Relaxed structures: Tl2HgGeTe4

Films of Tl2HgGeTe4 were cut with (001) or (100) faces. Each has the bulk's composition, and bare surfaces. The in-plane lattice was held at the bulk's, and all atoms relaxed.

Tl2HgGeTe4 (I-42m), relaxed in r2SCAN:
{"group": "I-42m", "cell": {"a": 8.554, "c": 7.187}, "sites": [["Ge", "2b", 0, 0, 0.5], ["Hg", "2a", 0, 0, 0], ["Te", "8i", 0.1718, 0.1718, 0.7224], ["Tl", "4c", 0, 0.5, 0]]}

Tl2HgGeTe4 (I-42m), relaxed in PBEsol:
{"group": "I-42m", "cell": {"a": 8.31, "c": 6.996}, "sites": [["Ge", "2b", 0, 0, 0.5], ["Hg", "2a", 0, 0, 0], ["Te", "8i", 0.1796, 0.1796, 0.7264], ["Tl", "4c", 0, 0.5, 0]]}

The (001) surface of Tl2HgGeTe4 (I-42m), 10.5 Å film, relaxed in r2SCAN:
24
Lattice="8.5551 0 0 0 8.5551 0 0 0 23.1636" pbc="T T F"
Te 7.039 1.516 6.702
Te 1.516 7.039 6.702
Tl 4.278 0 7.996
Tl 0 4.278 7.996
Ge 0 0 8.055
Hg 4.278 4.278 8.334
Te 1.513 1.513 9.664
Te 7.042 7.042 9.664
Te 5.849 2.706 9.918
Te 2.706 5.849 9.918
Hg 0 0 11.582
Tl 4.278 0 11.582
Tl 0 4.278 11.582
Ge 4.278 4.278 11.582
Te 2.706 2.706 13.246
Te 5.849 5.849 13.246
Te 7.042 1.513 13.5
Te 1.513 7.042 13.5
Hg 4.278 4.278 14.83
Ge 0 0 15.109
Tl 4.278 0 15.167
Tl 0 4.278 15.167
Te 1.516 1.516 16.462
Te 7.039 7.039 16.462

The (001) surface of Tl2HgGeTe4 (I-42m), 10.5 Å film, relaxed in PBEsol:
24
Lattice="8.3102 0 0 0 8.3102 0 0 0 23.1636" pbc="T T F"
Te 6.772 1.538 6.841
Te 1.538 6.772 6.841
Tl 4.155 0 8.131
Tl 0 4.155 8.131
Ge 0 0 8.194
Hg 4.155 4.155 8.209
Te 1.55 1.55 9.769
Te 6.76 6.76 9.769
Te 5.705 2.605 10.011
Te 2.605 5.705 10.011
Hg 0 0 11.582
Tl 4.155 0 11.582
Tl 0 4.155 11.582
Ge 4.155 4.155 11.582
Te 2.605 2.605 13.152
Te 5.705 5.705 13.152
Te 6.76 1.55 13.395
Te 1.55 6.76 13.395
Ge 0 0 14.969
Tl 4.155 0 15.033
Tl 0 4.155 15.033
Hg 4.155 4.155 14.955
Te 1.538 1.538 16.322
Te 6.772 6.772 16.322

The (100) surface of Tl2HgGeTe4 (I-42m), 12.5 Å film, relaxed in r2SCAN:
24
Lattice="8.5551 0 0 0 7.1868 0 0 0 24.2944" pbc="T T F"
Te 2.776 1.523 6.442
Te 5.779 5.664 6.442
Hg 4.278 3.593 7.541
Ge 4.278 0 7.92
Tl 0 3.593 8.034
Tl 0 0 8.175
Te 5.722 1.653 9.36
Te 2.833 5.534 9.36
Te 1.467 2.002 10.665
Te 7.088 5.185 10.665
Hg 0 0 12.147
Tl 4.278 0 12.147
Ge 0 3.593 12.147
Tl 4.278 3.593 12.147
Te 7.088 2.002 13.63
Te 1.467 5.185 13.63
Te 2.833 1.653 14.934
Te 5.722 5.534 14.934
Tl 0 0 16.12
Tl 0 3.593 16.261
Ge 4.278 0 16.374
Hg 4.278 3.593 16.753
Te 5.779 1.523 17.852
Te 2.776 5.664 17.852

The (100) surface of Tl2HgGeTe4 (I-42m), 12.5 Å film, relaxed in PBEsol:
24
Lattice="8.3102 0 0 0 6.9958 0 0 0 24.2944" pbc="T T F"
Te 2.652 1.49 6.539
Te 5.658 5.505 6.539
Hg 4.155 3.498 7.727
Ge 4.155 0 8.041
Tl 0 3.498 8.061
Tl 0 0 8.224
Te 5.619 1.65 9.493
Te 2.692 5.346 9.493
Te 1.482 1.93 10.633
Te 6.828 5.066 10.633
Hg 0 0 12.147
Tl 4.155 0 12.147
Ge 0 3.498 12.147
Tl 4.155 3.498 12.147
Te 6.828 1.93 13.662
Te 1.482 5.066 13.662
Te 2.692 1.65 14.801
Te 5.619 5.346 14.801
Tl 0 0 16.071
Tl 0 3.498 16.233
Ge 4.155 0 16.253
Hg 4.155 3.498 16.567
Te 5.658 1.49 17.756
Te 2.652 5.505 17.756
